Relaxed structures: Ta7W

Shear strain was applied to Ta7W between [010] and [001]. The strain is the decrease of the right angle between them, in hundredths of a radian. Indices refer to the conventional cell of the ordered crystal (C2/m). On the cubic axes of the simpler crystal in which W and Ta aren't told apart, [001] is of the type <100> and [010] is of the type <110>. Only the atoms relaxed in the strained cells.

Ta7W (C2/m), +2.25% shear strain between [010] and [001], relaxed in r2SCAN (VASP):
{"group": "P-1", "cell": {"a": 4.643, "b": 5.44, "c": 6.596, "alpha": 107.2, "beta": 91.29, "gamma": 114.82}, "sites": [["Ta", "1a", 0, 0, 0], ["Ta", "2i", 0.2429, 0.4849, 0.3744], ["Ta", "2i", 0.2455, 0.4917, 0.8698], ["Ta", "2i", 0.4999, 0.9974, 0.2551], ["W", "1b", 0, 0, 0.5]]}

Ta7W (C2/m), +2.25% shear strain between [010] and [001], relaxed in PBEsol (VASP):
{"group": "P-1", "cell": {"a": 4.613, "b": 5.394, "c": 6.535, "alpha": 107.06, "beta": 91.29, "gamma": 114.89}, "sites": [["Ta", "1a", 0, 0, 0], ["Ta", "2i", 0.2442, 0.4876, 0.3747], ["Ta", "2i", 0.2459, 0.4926, 0.8704], ["Ta", "2i", 0.4998, 0.9975, 0.2541], ["W", "1b", 0, 0, 0.5]]}

Ta7W (C2/m), +4.5% shear strain between [010] and [001], relaxed in r2SCAN (VASP):
{"group": "P-1", "cell": {"a": 4.643, "b": 5.425, "c": 6.597, "alpha": 106.68, "beta": 92.58, "gamma": 114.47}, "sites": [["Ta", "1a", 0, 0, 0], ["Ta", "2i", 0.2433, 0.485, 0.3745], ["Ta", "2i", 0.245, 0.4915, 0.8696], ["Ta", "2i", 0.4991, 0.0027, 0.745], ["W", "1b", 0, 0, 0.5]]}

Ta7W (C2/m), +4.5% shear strain between [010] and [001], relaxed in PBEsol (VASP):
{"group": "P-1", "cell": {"a": 4.614, "b": 5.379, "c": 6.536, "alpha": 106.53, "beta": 92.58, "gamma": 114.54}, "sites": [["Ta", "1a", 0, 0, 0], ["Ta", "2i", 0.2444, 0.4876, 0.3747], ["Ta", "2i", 0.2455, 0.4924, 0.8703], ["Ta", "2i", 0.4992, 0.0024, 0.7459], ["W", "1b", 0, 0, 0.5]]}

Ta7W (C2/m), +6.75% shear strain between [010] and [001], relaxed in r2SCAN (VASP):
{"group": "P-1", "cell": {"a": 4.645, "b": 5.409, "c": 6.599, "alpha": 106.16, "beta": 93.87, "gamma": 114.12}, "sites": [["Ta", "1a", 0, 0, 0], ["Ta", "2i", 0.2435, 0.4853, 0.3745], ["Ta", "2i", 0.2446, 0.4911, 0.8695], ["Ta", "2i", 0.4982, 0.0025, 0.7452], ["W", "1b", 0, 0, 0.5]]}

Ta7W (C2/m), +6.75% shear strain between [010] and [001], relaxed in PBEsol (VASP):
{"group": "P-1", "cell": {"a": 4.616, "b": 5.363, "c": 6.539, "alpha": 106.01, "beta": 93.87, "gamma": 114.19}, "sites": [["Ta", "1a", 0, 0, 0], ["Ta", "2i", 0.2446, 0.4877, 0.3747], ["Ta", "2i", 0.2452, 0.4919, 0.8702], ["Ta", "2i", 0.4984, 0.0022, 0.746], ["W", "1b", 0, 0, 0.5]]}
